Relaxed structures: Au2Ag

One point defect at a time was put into Au2Ag: Ag vacancy; Au vacancy; Ag interstitial. The perfect cell has 27 atoms. Its lattice was held, and the atoms relaxed.

Au2Ag (Immm), relaxed in PBEsol (VASP):
{"group": "Immm", "cell": {"a": 2.872, "b": 4.088, "c": 8.606}, "sites": [["Ag", "2c", 0, 0, 0.5], ["Au", "4i", 0, 0, 0.1662]]}

A neutral Ag vacancy in Au2Ag (Immm), 27-atom cell, relaxed in PBEsol (VASP):
{"group": "Immm", "cell": {"a": 8.606, "b": 8.615, "c": 12.265}, "sites": [["Ag", "4h", 0, 0.3273, 0.5], ["Ag", "4i", 0, 0, 0.1664], ["Ag", "8l", 0, 0.3337, 0.1664], ["Au", "4f", 0.1725, 0.5, 0], ["Au", "8m", 0.1655, 0.5, 0.3336], ["Au", "8n", 0.1672, 0.1676, 0], ["Au", "16o", 0.1639, 0.164, 0.3349]]}

A neutral Au vacancy in Au2Ag (Immm), 27-atom cell, relaxed in PBEsol (VASP):
{"group": "Imm2", "cell": {"a": 8.615, "b": 12.265, "c": 8.606}, "sites": [["Ag", "2a", 0, 0, 0.4905], ["Ag", "4c", 0.1672, 0.5, 0.0003], ["Ag", "4d", 0, 0.3339, 0.5007], ["Ag", "8e", 0.164, 0.163, 0.0026], ["Au", "2a", 0, 0, 0.8336], ["Au", "4c", 0.1677, 0.5, 0.3354], ["Au", "4c", 0.1718, 0.5, 0.6684], ["Au", "4d", 0, 0.3322, 0.1663], ["Au", "4d", 0, 0.3327, 0.8341], ["Au", "8e", 0.1649, 0.1652, 0.3318], ["Au", "8e", 0.1663, 0.1669, 0.6655]]}

A neutral Ag interstitial in Au2Ag (Immm), 27-atom cell, relaxed in PBEsol (VASP):
{"group": "Imm2", "cell": {"a": 8.615, "b": 12.265, "c": 8.606}, "sites": [["Ag", "2a", 0, 0, 0.511], ["Ag", "2b", 0, 0.5, 0.1495], ["Ag", "4c", 0.2064, 0.5, 0.9642], ["Ag", "4d", 0, 0.3347, 0.4991], ["Ag", "8e", 0.1688, 0.1654, 0.0001], ["Au", "2a", 0, 0, 0.1749], ["Au", "2a", 0, 0, 0.8376], ["Au", "4c", 0.1632, 0.5, 0.6644], ["Au", "4c", 0.1939, 0.5, 0.3587], ["Au", "4d", 0, 0.3017, 0.1641], ["Au", "4d", 0, 0.3348, 0.8369], ["Au", "8e", 0.1672, 0.1668, 0.6676], ["Au", "8e", 0.1685, 0.1706, 0.3372]]}
